Relaxed structures: Sr2ZnGa4Ge3

One point defect at a time was put into Sr2ZnGa4Ge3: Ga vacancy (site 3 of 3); Ge-on-Ga antisite (site 3 of 3); Zn-on-Ge antisite (5-fold site). The perfect cell has 30 atoms. Its lattice was held, and the atoms relaxed.

Sr2ZnGa4Ge3 (P-4m2), relaxed in r2SCAN:
{"group": "P-4m2", "cell": {"a": 4.614, "c": 10.068}, "sites": [["Ga", "1c", 0.5, 0.5, 0.5], ["Ga", "1d", 0, 0, 0.5], ["Ga", "2g", 0, 0.5, 0.1236], ["Ge", "1b", 0.5, 0.5, 0], ["Ge", "2g", 0, 0.5, 0.3757], ["Sr", "2g", 0, 0.5, 0.7567], ["Zn", "1a", 0, 0, 0]]}

Sr2ZnGa4Ge3 (P-4m2), relaxed in PBEsol:
{"group": "P-4m2", "cell": {"a": 4.591, "c": 9.974}, "sites": [["Ga", "1c", 0.5, 0.5, 0.5], ["Ga", "1d", 0, 0, 0.5], ["Ga", "2g", 0, 0.5, 0.1231], ["Ge", "1b", 0.5, 0.5, 0], ["Ge", "2g", 0, 0.5, 0.3755], ["Sr", "2g", 0, 0.5, 0.7562], ["Zn", "1a", 0, 0, 0]]}

A neutral Ga vacancy (site 3 of 3) in Sr2ZnGa4Ge3 (P-4m2), 30-atom cell, relaxed in r2SCAN:
29
Lattice="-4.6144 -4.6144 0 0 0 -10.0679 4.6144 -9.2288 0" pbc="T T T"
Zn 0.025 -9.198 -10.033
Ge -2.307 -6.922 -10.044
Zn -0.025 -0.031 -10.033
Ga 2.307 -9.229 -8.821
Ga 2.321 -4.661 -8.846
Ga -2.321 -4.567 -8.846
Sr 0 -11.536 -7.626
Sr 0.018 -6.91 -7.555
Sr -0.018 -2.319 -7.555
Ge -2.31 -9.219 -6.309
Ge 2.307 -9.229 -6.303
Ge -2.304 -4.624 -6.309
Ga -0.004 -13.773 -5.037
Ga 2.222 -11.542 -5.047
Ga 0.004 -9.299 -5.037
Ga -2.307 -6.922 -5.021
Ga 2.392 -6.916 -5.047
Ga 0 -4.614 -5.032
Ge 0.023 -6.937 -3.815
Ge -0.023 -2.292 -3.815
Ge 0 -11.536 -3.614
Sr 2.307 -9.229 -2.482
Sr 2.32 -4.665 -2.449
Sr -2.32 -4.564 -2.449
Ga -0.015 -7.003 -1.271
Ga 0.015 -2.226 -1.271
Ge 2.298 -11.501 -0.039
Ge 2.316 -6.957 -0.039
Zn 0 -4.614 -0.01

A neutral Ga vacancy (site 3 of 3) in Sr2ZnGa4Ge3 (P-4m2), 30-atom cell, relaxed in PBEsol:
29
Lattice="-4.5908 -4.5908 0 0 0 -9.9739 4.5908 -9.1816 0" pbc="T T T"
Ge -2.295 -6.886 -9.967
Ga 2.295 -9.182 -8.753
Ga 2.299 -4.645 -8.778
Ga -2.299 -4.537 -8.778
Sr 0 -11.477 -7.457
Sr 0.044 -6.904 -7.536
Sr -0.044 -2.277 -7.536
Ge -2.285 -9.175 -6.254
Ge -2.306 -4.597 -6.254
Ge 2.295 -9.182 -6.231
Ga 2.215 -11.486 -4.964
Ga -2.295 -6.886 -4.991
Ga 2.376 -6.877 -4.964
Ga 0 -4.591 -5.011
Ga -0.007 -13.706 -4.95
Ga 0.007 -9.248 -4.95
Ge 0.023 -6.892 -3.752
Ge -0.023 -2.289 -3.752
Ge 0 -11.477 -3.468
Sr 2.295 -9.182 -2.488
Sr -2.268 -4.604 -2.444
Sr 2.268 -4.578 -2.444
Ga 0.075 -6.997 -1.191
Ga -0.075 -2.185 -1.191
Ge 2.035 -11.444 -0.107
Ge 2.556 -6.92 -0.107
Zn -0.022 -13.634 -0.041
Zn 0.022 -9.32 -0.041
Zn 0 -4.591 -0.012

A neutral Ge-on-Ga antisite (site 3 of 3) in Sr2ZnGa4Ge3 (P-4m2), 30-atom cell, relaxed in r2SCAN:
30
Lattice="-4.6144 -4.6144 0 0 0 -10.0679 4.6144 -9.2288 0" pbc="T T T"
Ge -2.307 -6.922 -10.053
Zn -0.013 -9.22 -10.048
Zn -4.601 -4.623 -10.048
Ga 2.307 -9.229 -8.837
Ga -2.298 -4.582 -8.833
Ga 2.298 -4.646 -8.833
Sr 0 -11.536 -7.645
Sr -0.037 -6.923 -7.603
Sr 0.037 -2.306 -7.603
Ge 2.307 -9.229 -6.284
Ge -2.3 -4.592 -6.285
Ge 2.3 -4.637 -6.285
Ga -0.007 -9.236 -5.037
Ga -2.307 -6.922 -5.047
Ga 2.295 -6.931 -5.029
Ga -4.607 -4.607 -5.037
Ga 0 -4.614 -5.032
Ga -2.295 -2.297 -5.029
Ge 0 -11.536 -3.788
Ge -0.023 -6.926 -3.789
Ge 0.023 -2.302 -3.789
Sr 2.307 -9.229 -2.443
Sr -2.294 -4.584 -2.449
Sr 2.294 -4.644 -2.449
Ga -0.063 -6.924 -1.258
Ga 0.063 -2.305 -1.258
Ge 0 -11.536 -1.206
Ge 2.194 -6.939 -0.012
Zn 0 -4.614 -0.001
Ge -2.194 -2.289 -0.012

A neutral Ge-on-Ga antisite (site 3 of 3) in Sr2ZnGa4Ge3 (P-4m2), 30-atom cell, relaxed in PBEsol:
30
Lattice="-4.5908 -4.5908 0 0 0 -9.9739 4.5908 -9.1816 0" pbc="T T T"
Zn -0.01 -9.167 -9.956
Ge -2.295 -6.886 -9.956
Zn -4.581 -4.605 -9.956
Ga 2.295 -9.182 -8.758
Ga -2.288 -4.567 -8.754
Ga 2.288 -4.615 -8.754
Sr 0 -11.477 -7.566
Sr -0.03 -6.885 -7.528
Sr 0.03 -2.297 -7.528
Ge 2.295 -9.182 -6.23
Ge -2.293 -4.573 -6.231
Ge 2.293 -4.608 -6.231
Ga 0.003 -13.767 -4.99
Ga -0.003 -9.187 -4.99
Ga -2.295 -6.886 -5.001
Ga 2.287 -6.893 -4.984
Ga 0 -4.591 -4.991
Ga -2.287 -2.288 -4.984
Ge -0.017 -6.887 -3.753
Ge 0.017 -2.294 -3.753
Ge 0 -11.477 -3.745
Sr 2.295 -9.182 -2.424
Sr -2.284 -4.569 -2.431
Sr 2.284 -4.612 -2.431
Ge 0 -11.477 -1.184
Ga -0.055 -6.883 -1.241
Ga 0.055 -2.298 -1.241
Ge 2.201 -6.898 -0.009
Zn 0 -4.591 -0.001
Ge -2.201 -2.284 -0.009

A neutral Zn-on-Ge antisite (5-fold site) in Sr2ZnGa4Ge3 (P-4m2), 30-atom cell, relaxed in r2SCAN:
30
Lattice="-4.6144 -4.6144 0 0 0 -10.0679 4.6144 -9.2288 0" pbc="T T T"
Zn -0.01 -9.222 -10.057
Zn -4.605 -4.621 -10.057
Ge 2.335 -6.889 -10.049
Ge -2.335 -2.34 -10.049
Ga 2.307 -9.229 -8.844
Ga -2.291 -4.649 -8.81
Ga 2.291 -4.58 -8.81
Sr 0 -11.536 -7.638
Sr 0.042 -6.943 -7.565
Sr -0.042 -2.286 -7.565
Ge -2.301 -9.226 -6.301
Ge 2.307 -9.229 -6.339
Ge -2.313 -4.617 -6.301
Ga 0 -4.614 -5.05
Ga -0.027 -13.759 -5.006
Ga 2.215 -11.517 -5.013
Ga 0.027 -9.313 -5.006
Ga -2.307 -6.922 -5.044
Ga 2.4 -6.941 -5.013
Ge 0.013 -6.927 -3.803
Ge -0.013 -2.302 -3.803
Zn 0 -11.536 -3.724
Sr -2.284 -9.238 -2.477
Sr -2.331 -4.605 -2.477
Sr 2.307 -9.229 -2.436
Ga 0 -11.536 -1.284
Ga 0.019 -6.924 -1.266
Ga -0.019 -2.305 -1.266
Ge -2.307 -6.922 -0.025
Zn 0 -4.614 -0.011

A neutral Zn-on-Ge antisite (5-fold site) in Sr2ZnGa4Ge3 (P-4m2), 30-atom cell, relaxed in PBEsol:
30
Lattice="-4.5908 -4.5908 0 0 0 -9.9739 4.5908 -9.1816 0" pbc="T T T"
Zn -0.012 -9.176 -9.964
Ge 2.318 -6.854 -9.956
Zn -4.579 -4.596 -9.964
Ge -2.318 -2.327 -9.956
Ga 2.295 -9.182 -8.772
Ga -2.279 -4.624 -8.733
Ga 2.279 -4.558 -8.733
Sr 0 -11.477 -7.561
Sr 0.04 -6.908 -7.489
Sr -0.04 -2.274 -7.489
Ge 2.295 -9.182 -6.277
Ge -2.286 -9.183 -6.236
Ge -2.305 -4.59 -6.236
Ga -0.025 -13.688 -4.959
Ga 2.205 -11.458 -4.967
Ga 0.025 -9.266 -4.959
Ga -2.295 -6.886 -4.995
Ga 2.386 -6.905 -4.967
Ga 0 -4.591 -5.001
Ge 0.018 -6.899 -3.771
Ge -0.018 -2.282 -3.771
Zn 0 -11.477 -3.69
Sr -2.276 -9.189 -2.46
Sr -2.314 -4.583 -2.46
Sr 2.295 -9.182 -2.419
Ga 0 -11.477 -1.265
Ga 0.019 -6.891 -1.249
Ga -0.019 -2.291 -1.249
Ge -2.295 -6.886 -0.026
Zn 0 -4.591 -0.01
